Relaxed structures: TaRhCu2

One point defect at a time was put into TaRhCu2: Rh-on-Cu antisite (site 1 of 2); Ta vacancy. The perfect cell has 36 atoms. Its lattice was held, and the atoms relaxed.

TaRhCu2 (I-4m2), relaxed in r2SCAN+SOC:
{"group": "I-4m2", "cell": {"a": 3.76, "c": 7.661}, "sites": [["Cu", "2b", 0, 0, 0.5], ["Cu", "2d", 0, 0.5, 0.75], ["Rh", "2c", 0, 0.5, 0.25], ["Ta", "2a", 0, 0, 0]]}

A neutral Rh-on-Cu antisite (site 1 of 2) in TaRhCu2 (I-4m2), 36-atom cell, relaxed in r2SCAN:
{"group": "I-4m2", "cell": {"a": 11.283, "c": 7.663}, "sites": [["Cu", "2d", 0, 0.5, 0.75], ["Cu", "8g", 0.168, 0.168, 0], ["Cu", "8h", 0.1668, 0.3332, 0.25], ["Cu", "8i", 0, 0.167, 0.7538], ["Cu", "8i", 0, 0.3332, 0.5007], ["Rh", "2b", 0, 0, 0.5], ["Rh", "2c", 0, 0.5, 0.25], ["Rh", "8h", 0.167, 0.333, 0.75], ["Rh", "8i", 0, 0.1705, 0.2438], ["Ta", "2a", 0, 0, 0], ["Ta", "8g", 0.1635, 0.1635, 0.5], ["Ta", "8i", 0, 0.3345, 0.9984]]}

A neutral Rh-on-Cu antisite (site 1 of 2) in TaRhCu2 (I-4m2), 36-atom cell, relaxed in PBEsol:
{"group": "I-4m2", "cell": {"a": 11.221, "c": 7.647}, "sites": [["Cu", "2d", 0, 0.5, 0.75], ["Cu", "8g", 0.1678, 0.1678, 0], ["Cu", "8h", 0.1668, 0.3332, 0.25], ["Cu", "8i", 0, 0.167, 0.7533], ["Cu", "8i", 0, 0.3333, 0.5005], ["Rh", "2b", 0, 0, 0.5], ["Rh", "2c", 0, 0.5, 0.25], ["Rh", "8h", 0.1669, 0.3331, 0.75], ["Rh", "8i", 0, 0.1701, 0.2443], ["Ta", "2a", 0, 0, 0], ["Ta", "8g", 0.1638, 0.1638, 0.5], ["Ta", "8i", 0, 0.3345, 0.9984]]}

A neutral Rh-on-Cu antisite (site 1 of 2) in TaRhCu2 (I-4m2), 36-atom cell, relaxed in r2SCAN+SOC:
{"group": "I-4m2", "cell": {"a": 11.281, "c": 7.661}, "sites": [["Cu", "2d", 0, 0.5, 0.75], ["Cu", "8g", 0.1679, 0.1679, 0], ["Cu", "8h", 0.1668, 0.3332, 0.25], ["Cu", "8i", 0, 0.167, 0.7537], ["Cu", "8i", 0, 0.3332, 0.5007], ["Rh", "2b", 0, 0, 0.5], ["Rh", "2c", 0, 0.5, 0.25], ["Rh", "8h", 0.167, 0.333, 0.75], ["Rh", "8i", 0, 0.1705, 0.2439], ["Ta", "2a", 0, 0, 0], ["Ta", "8g", 0.1635, 0.1635, 0.5], ["Ta", "8i", 0, 0.3345, 0.9983]]}

A neutral Ta vacancy in TaRhCu2 (I-4m2), 36-atom cell, relaxed in r2SCAN:
{"group": "I-4m2", "cell": {"a": 11.283, "c": 7.663}, "sites": [["Cu", "2b", 0, 0, 0.5], ["Cu", "2d", 0, 0.5, 0.75], ["Cu", "8g", 0.1595, 0.1595, 0], ["Cu", "8h", 0.1663, 0.3337, 0.25], ["Cu", "8i", 0, 0.1594, 0.7577], ["Cu", "8i", 0, 0.3341, 0.5007], ["Rh", "2c", 0, 0.5, 0.25], ["Rh", "8h", 0.1681, 0.3319, 0.75], ["Rh", "8i", 0, 0.1691, 0.26], ["Ta", "8g", 0.1684, 0.1684, 0.5], ["Ta", "8i", 0, 0.3325, 0.9989]]}

A neutral Ta vacancy in TaRhCu2 (I-4m2), 36-atom cell, relaxed in PBEsol:
{"group": "I-4m2", "cell": {"a": 11.221, "c": 7.647}, "sites": [["Cu", "2b", 0, 0, 0.5], ["Cu", "2d", 0, 0.5, 0.75], ["Cu", "8g", 0.1596, 0.1596, 0], ["Cu", "8h", 0.1664, 0.3336, 0.25], ["Cu", "8i", 0, 0.1597, 0.7576], ["Cu", "8i", 0, 0.3339, 0.5004], ["Rh", "2c", 0, 0.5, 0.25], ["Rh", "8h", 0.168, 0.332, 0.75], ["Rh", "8i", 0, 0.1688, 0.2594], ["Ta", "8g", 0.1683, 0.1683, 0.5], ["Ta", "8i", 0, 0.3324, 0.9991]]}

A neutral Ta vacancy in TaRhCu2 (I-4m2), 36-atom cell, relaxed in r2SCAN+SOC:
{"group": "I-4m2", "cell": {"a": 11.281, "c": 7.661}, "sites": [["Cu", "2b", 0, 0, 0.5], ["Cu", "2d", 0, 0.5, 0.75], ["Cu", "8g", 0.1596, 0.1596, 0], ["Cu", "8h", 0.1663, 0.3337, 0.25], ["Cu", "8i", 0, 0.1594, 0.7578], ["Cu", "8i", 0, 0.3341, 0.5007], ["Rh", "2c", 0, 0.5, 0.25], ["Rh", "8h", 0.1681, 0.3319, 0.75], ["Rh", "8i", 0, 0.1691, 0.2599], ["Ta", "8g", 0.1683, 0.1683, 0.5], ["Ta", "8i", 0, 0.3325, 0.9989]]}
